Relaxed structures: Sn3S5Se

Sheets with different numbers of (0001) layers were taken from layered Sn3S5Se, stacked as in the bulk. Each sheet stands free in vacuum, and its atoms and in-plane lattice relaxed.

Sn3S5Se (P31m), relaxed in HSE06+D3 (VASP):
{"group": "P31m", "cell": {"a": 6.365, "c": 6.149}, "sites": [["S", "2b", "1/3", "2/3", 0.2317], ["S", "3c", 0, 0.3327, 0.7625], ["Se", "1a", 0, 0, 0.257], ["Sn", "3c", 0, 0.6635, 0.9974]]}

Sn3S5Se (P31m), relaxed in rVV10 (our DFT code):
{"group": "P31m", "cell": {"a": 6.535, "c": 5.887}, "sites": [["S", "2b", "1/3", "2/3", 0.249], ["S", "3c", 0, 0.3335, 0.7449], ["Se", "1a", 0, 0, 0.2756], ["Sn", "3c", 0, 0.6629, 0.9973]]}

Sn3S5Se (P31m), relaxed in LDA (CP2K):
{"group": "P31m", "cell": {"a": 6.345, "c": 5.678}, "sites": [["S", "2b", "1/3", "2/3", 0.2532], ["S", "3c", 0, 0.3335, 0.7408], ["Se", "1a", 0, 0, 0.2784], ["Sn", "3c", 0, 0.6635, 0.9976]]}

A sheet of Sn3S5Se (P31m), 1 layer, relaxed in HSE06+D3 (VASP):
9
Lattice="6.3635 0 0 -3.1817 5.5109 0 0 0 16.1251" pbc="T T F"
S 2.114 0 6.539
S -1.057 1.831 6.539
S 2.125 3.68 6.539
Sn 4.224 0 7.985
Sn 1.07 1.853 7.985
Sn -2.112 3.658 7.985
S 3.182 1.837 9.429
S 0 3.674 9.429
Se 0 0 9.592

A sheet of Sn3S5Se (P31m), 1 layer, relaxed in rVV10 (our DFT code):
9
Lattice="6.5012 0 0 -3.2506 5.6302 0 0 0 16.1251" pbc="T T F"
S 2.161 0 6.497
S -1.08 1.871 6.497
S 2.17 3.759 6.497
Sn 4.313 0 7.984
Sn 1.094 1.895 7.984
Sn -2.157 3.735 7.984
S 3.251 1.877 9.469
S 0 3.753 9.469
Se 0 0 9.639

A sheet of Sn3S5Se (P31m), 1 layer, relaxed in r2SCAN+D3(BJ) (our DFT code):
9
Lattice="6.3806 0 0 -3.1903 5.5258 0 0 0 16.1251" pbc="T T F"
S 2.12 0 6.527
S -1.06 1.836 6.527
S 2.13 3.69 6.527
Sn 4.235 0 7.985
Sn 1.073 1.858 7.985
Sn -2.118 3.668 7.985
S 3.19 1.842 9.441
S 0 3.684 9.441
Se 0 0 9.602

A sheet of Sn3S5Se (P31m), 1 layer, relaxed in LDA (CP2K):
9
Lattice="6.3042 0 0 -3.1521 5.4596 0 0 0 16.1251" pbc="T T F"
S 2.094 0 6.527
S -1.047 1.814 6.527
S 2.105 3.646 6.527
Sn 4.186 0 7.986
Sn 1.059 1.835 7.986
Sn -2.093 3.625 7.986
S 3.152 1.82 9.442
S 0 3.64 9.442
Se 0 0 9.597

A sheet of Sn3S5Se (P31m), 2 layers, relaxed in HSE06+D3 (VASP):
18
Lattice="6.3641 0 0 -3.1821 5.5115 0 0 0 22.0125" pbc="T T F"
S 2.115 0 6.39
S -1.057 1.832 6.39
S 2.125 3.68 6.39
Sn 4.223 0 7.836
Sn 1.071 1.854 7.836
Sn -2.111 3.657 7.836
S 3.182 1.837 9.279
S 0 3.674 9.279
Se 0 0 9.436
S 2.116 0 12.578
S -1.058 1.833 12.578
S 2.124 3.679 12.578
Sn 4.224 0 14.022
Sn 1.07 1.853 14.022
Sn -2.112 3.658 14.022
S 3.182 1.837 15.466
S 0 3.674 15.466
Se 0 0 15.627

A sheet of Sn3S5Se (P31m), 2 layers, relaxed in rVV10 (our DFT code):
18
Lattice="6.5172 0 0 -3.2586 5.6441 0 0 0 22.0125" pbc="T T F"
S 2.168 0 6.49
S -1.084 1.878 6.49
S 2.175 3.767 6.49
Sn 4.321 0 7.975
Sn 1.098 1.902 7.975
Sn -2.16 3.742 7.975
S 3.259 1.881 9.462
S 0 3.763 9.462
Se 0 0 9.621
S 2.172 0 12.394
S -1.086 1.881 12.394
S 2.173 3.763 12.394
Sn 4.323 0 13.882
Sn 1.097 1.9 13.882
Sn -2.162 3.744 13.882
S 3.259 1.881 15.366
S 0 3.763 15.366
Se 0 0 15.53

A sheet of Sn3S5Se (P31m), 2 layers, relaxed in r2SCAN+D3(BJ) (our DFT code):
18
Lattice="6.3821 0 0 -3.191 5.5271 0 0 0 22.0125" pbc="T T F"
S 2.122 0 6.455
S -1.061 1.837 6.455
S 2.13 3.69 6.455
Sn 4.234 0 7.912
Sn 1.074 1.86 7.912
Sn -2.117 3.667 7.912
S 3.191 1.842 9.369
S 0 3.685 9.369
Se 0 0 9.52
S 2.124 0 12.49
S -1.062 1.839 12.49
S 2.129 3.688 12.49
Sn 4.236 0 13.946
Sn 1.073 1.859 13.946
Sn -2.118 3.668 13.946
S 3.191 1.842 15.402
S 0 3.685 15.402
Se 0 0 15.56

A sheet of Sn3S5Se (P31m), 2 layers, relaxed in LDA (CP2K):
18
Lattice="6.3264 0 0 -3.1632 5.4788 0 0 0 22.0125" pbc="T T F"
S 2.104 0 6.645
S -1.052 1.822 6.645
S 2.111 3.657 6.645
Sn 4.197 0 8.101
Sn 1.065 1.844 8.101
Sn -2.098 3.634 8.101
S 3.163 1.826 9.558
S 0 3.653 9.558
Se 0 0 9.701
S 2.108 0 12.301
S -1.054 1.826 12.301
S 2.109 3.653 12.301
Sn 4.201 0 13.76
Sn 1.063 1.841 13.76
Sn -2.1 3.638 13.76
S 3.163 1.826 15.212
S 0 3.653 15.212
Se 0 0 15.364
